Relaxed structures: Ca2TiSiO6

The Si and Ti atoms of Ca2TiSiO6 were arranged in different patterns on the sites that they share. All patterns used one cell of 20 atoms with 4 of these sites, and the atoms and the lattice relaxed.

Ca2TiSiO6 (P4/mmm), P4/mmm order with 67% unlike pairs, relaxed in PBE (Quantum ESPRESSO):
{"group": "P4/mmm", "cell": {"a": 5.255, "c": 3.811}, "sites": [["Ca", "2e", 0, 0.5, 0.5], ["O", "1b", 0, 0, 0.5], ["O", "1d", 0.5, 0.5, 0.5], ["O", "4j", 0.2618, 0.2618, 0], ["Si", "1c", 0.5, 0.5, 0], ["Ti", "1a", 0, 0, 0]]}

Ca2TiSiO6 (P4/mmm), P4/mmm order with 33% unlike pairs, relaxed in PBE (Quantum ESPRESSO):
{"group": "P4/mmm", "cell": {"a": 3.787, "c": 7.402}, "sites": [["Ca", "2h", 0.5, 0.5, 0.2361], ["O", "2e", 0, 0.5, 0.5], ["O", "2f", 0, 0.5, 0], ["O", "2g", 0, 0, 0.2331], ["Si", "1a", 0, 0, 0], ["Ti", "1b", 0, 0, 0.5]]}
